Relaxed structures: TiZnGa2

In TiZnGa2, one Zn atom in 8 was replaced by Mg or Ag. All runs used one cell of 32 atoms, in which the atoms and the lattice relaxed.

TiZnGa2 (P4/mmm), relaxed in PBE (Quantum ESPRESSO):
{"group": "P4/mmm", "cell": {"a": 3.969, "c": 3.879}, "sites": [["Ga", "2e", 0, 0.5, 0.5], ["Ti", "1a", 0, 0, 0], ["Zn", "1c", 0.5, 0.5, 0]]}

Mg substituting for Zn in TiZnGa2 (P4/mmm), 1 in 8, relaxed in PBE (Quantum ESPRESSO):
{"group": "I4/mmm", "cell": {"a": 7.97, "c": 15.543}, "sites": [["Ga", "16n", 0, 0.25, 0.1257], ["Ga", "16n", 0, 0.2524, 0.3747], ["Mg", "2b", 0, 0, 0.5], ["Ti", "8f", 0.25, 0.25, 0.25], ["Ti", "8h", 0.2456, 0.2456, 0], ["Zn", "2a", 0, 0, 0], ["Zn", "4c", 0, 0.5, 0], ["Zn", "4d", 0, 0.5, 0.25], ["Zn", "4e", 0, 0, 0.251]]}

Ag substituting for Zn in TiZnGa2 (P4/mmm), 1 in 8, relaxed in PBE (Quantum ESPRESSO):
{"group": "I4/mmm", "cell": {"a": 7.974, "c": 15.529}, "sites": [["Ag", "2b", 0, 0, 0.5], ["Ga", "16n", 0, 0.2499, 0.1256], ["Ga", "16n", 0, 0.2509, 0.3757], ["Ti", "8f", 0.25, 0.25, 0.25], ["Ti", "8h", 0.2439, 0.2439, 0], ["Zn", "2a", 0, 0, 0], ["Zn", "4c", 0, 0.5, 0], ["Zn", "4d", 0, 0.5, 0.25], ["Zn", "4e", 0, 0, 0.2507]]}
